Computed properties of Pb2Hg3SnS6 (P3m1)

Pb2Hg3SnS6 was derived from Pb2Cd3SnSe6 (P3m1; itself made from PbSe by substitution) by replacing Se by S, then replacing Cd by Hg.

Method
We optimised the atoms and lattice with plane-wave PBEsol in VASP, keeping the symmetry. For comparison we relaxed it with the hybrid HSE06 (VASP), the machine-learned potential PET-OMat-S and r2SCAN (GPAW).

Computing times, on virtual CPUs of a shared Intel Xeon server
Method | k-points | One run
PBEsol (VASP) | 7×7×1 | not given
r2SCAN (GPAW) | 7×7×1 | 2.7 min on 8 CPUs
TM (VASP) | 7×7×1 | not given
M06-SX (VASP) | 4×4×1 | not given
HSE06 (VASP) | 4×4×1 | not given
PET-OMat-S | n/a | under 1 s on 1 CPU
One run is the wall time to compute the 12-atom cell from scratch, at fixed geometry with those k-points, plus any analysis of its bands, orbitals and charges, which differs between methods. Semilocal runs correct the energies, forces and stresses of M06-SX (VASP) and HSE06 (VASP) for a coarse k-mesh, and a single run's time leaves them out.

A machine-learned potential finds that this structure, once disturbed, distorts and gains at least 86 meV per atom. The formation energy's elemental references include the S8 molecule.

Structure
The crystal is trigonal (P3m1). Its primitive cell in extended XYZ format, in Å:
12
Lattice="4.0128 0 0 -2.0064 3.4752 0 0 0 19.3843" pbc="T T T"
S 2.006 1.158 1.569
S 0 0 5.108
S 0 2.317 8.304
S 2.006 1.158 11.34
S 0 0 14.431
S 0 2.317 17.443
Hg 0 0 9.901
Hg 0 2.317 12.871
Hg 2.006 1.158 15.86
Sn 2.006 1.158 6.754
Pb 0 0 19.124
Pb 0 2.317 3.294

Sn has 6 S at 2.79 to 2.84 Å; Hg has 6 S at 2.72 to 2.81 Å; Pb has 6 S at 2.86 to 2.95 Å.

Stability
At 0 K, PBEsol finds a vibration that is very soft or unstable.

Properties
Property | PBEsol | HSE06 | PET-OMat-S | r2SCAN
Formation energy (eV/atom) | −0.293 | −0.238 | −0.228 | −0.365
Volume per atom (Å³) | 22.53 | 23.20 | 23.95 | 23.34
Highest TO phonon at Γ (cm⁻¹) | 239 | n/a | 229 | n/a

It has no band gap in PBEsol. It has none in HSE06 either.